Crystal record: W2Rh3Co3 (Amm2)

The starting structure is that of WCo3 (P6_3/mmc), with 1/2 of the Co replaced by Rh in one ordered arrangement.

We optimised the atoms and lattice with plane-wave PBEsol in VASP, keeping the symmetry. For comparison we relaxed it with the machine-learned potential SevenNet-l3i5.

Computing times, on virtual CPUs of a shared server
Method | k-points | One run
PBEsol (VASP) | 9×8×8 | 4.4 min on 4 CPUs
SevenNet-l3i5 | n/a | under 1 s on 1 CPU
One run is the wall time to compute the 8-atom cell from scratch, at fixed geometry with those k-points, plus any analysis of its bands, orbitals and charges, which differs between methods.

The density of states is a broadened average over interpolated bands, and can be 20% or more from the value at the Fermi level itself. The spins were started parallel, and another order may lie lower. The k-mesh alone can make changes of about 3% in the density of states, so its trend here is hardly resolved.

Spin moment per atom (μB): PBEsol gives 0.19
Volume per atom (Å³): PBEsol gives 12.66, SevenNet-l3i5 gives 13.45
Density of states at E_F (states/eV per atom): PBEsol gives 0.67

It has no band gap in PBEsol, and the states at the Fermi level are mainly Co d and Rh d.

At 0 K, SevenNet-l3i5 finds it unstable, with imaginary vibration at the zone centre (down to 38i cm⁻¹).

The crystal is orthorhombic (Amm2). Its primitive cell in JSON:
{"lattice_angstrom": [[0.0, 4.2096, 0.0], [4.543, 0.0, 2.6472], [4.543, 0.0, -2.6472]], "species": ["Co", "Co", "Co", "Rh", "Rh", "Rh", "W", "W"], "fractional": [[0.5, 0.6695, 0.1586], [0.0, 0.8357, 0.8357], [0.5, 0.1586, 0.6695], [0.0, 0.8302, 0.3273], [0.5, 0.1653, 0.1653], [0.0, 0.3273, 0.8302], [0.5, 0.6757, 0.6757], [0.0, 0.3376, 0.3376]]}